Relaxed structures: TiMo3N2

Films of TiMo3N2 with (010) faces were cut to different thicknesses. Each has the bulk's composition, and bare surfaces. Indices refer to the conventional cell of the ordered crystal (Imm2). On the tetragonal axes of the simpler crystal in which Ti and Mo aren't told apart, (010) is of the type {100}. The in-plane lattice was held at the bulk's, and all atoms relaxed.

TiMo3N2 (Imm2), relaxed in r2SCAN (VASP):
{"group": "Imm2", "cell": {"a": 4.239, "b": 4.261, "c": 7.924}, "sites": [["Mo", "2a", 0, 0, 0.7676], ["Mo", "2b", 0, 0.5, 0.0122], ["Mo", "2b", 0, 0.5, 0.4774], ["N", "2a", 0, 0, 0.5027], ["N", "2b", 0, 0.5, 0.7472], ["Ti", "2a", 0, 0, 0.2428]]}

The (010) surface of TiMo3N2 (Imm2), 4.2 Å film, relaxed in r2SCAN (VASP):
12
Lattice="7.9232 0 0 0 4.2382 0 0 0 15.1106" pbc="T T F"
N 5.875 0 6.308
N 0.071 2.119 6.263
Ti 5.923 2.119 6.434
Mo 0.218 0 6.527
Mo 3.671 0 6.744
Mo 2.069 2.119 6.774
Mo 6.031 0 8.336
Mo 7.633 2.119 8.366
Mo 4.18 2.119 8.583
Ti 1.961 0 8.677
N 4.032 0 8.847
N 1.913 2.119 8.802

The (010) surface of TiMo3N2 (Imm2), 6.3 Å film, relaxed in r2SCAN (VASP):
18
Lattice="7.9232 0 0 0 4.2382 0 0 0 17.2212" pbc="T T F"
N 5.836 0 6.339
N 0.086 2.119 6.351
Ti 5.975 2.119 6.505
Mo 3.757 0 6.597
Mo 7.905 0 6.558
Mo 2.181 2.119 6.616
Ti 1.765 0 8.611
N 3.944 0 8.611
Mo 6.022 0 8.611
N 2.007 2.119 8.611
Mo 4.201 2.119 8.611
Mo 7.833 2.119 8.611
Mo 3.757 0 10.624
Mo 2.181 2.119 10.605
Mo 7.905 0 10.664
Ti 5.975 2.119 10.716
N 5.836 0 10.882
N 0.086 2.119 10.87

The (010) surface of TiMo3N2 (Imm2), 8.4 Å film, relaxed in r2SCAN (VASP):
24
Lattice="7.9232 0 0 0 4.2382 0 0 0 19.3317" pbc="T T F"
N 5.833 0 6.316
N 0.081 2.119 6.276
Mo 0.004 0 6.54
Ti 5.978 2.119 6.489
Mo 3.771 0 6.625
Mo 2.127 2.119 6.655
Mo 7.778 2.119 8.525
Ti 1.839 0 8.621
N 3.951 0 8.636
Mo 6.054 0 8.552
N 2.014 2.119 8.647
Mo 4.146 2.119 8.62
Mo 0.185 0 10.712
N 5.976 0 10.685
Ti 5.801 2.119 10.711
N 7.913 2.119 10.696
Mo 3.816 0 10.806
Mo 2.093 2.119 10.78
Mo 6.088 0 12.677
Mo 7.732 2.119 12.707
Ti 2.017 0 12.843
Mo 3.965 2.119 12.792
N 1.872 2.119 13.016
N 4.043 0 13.056
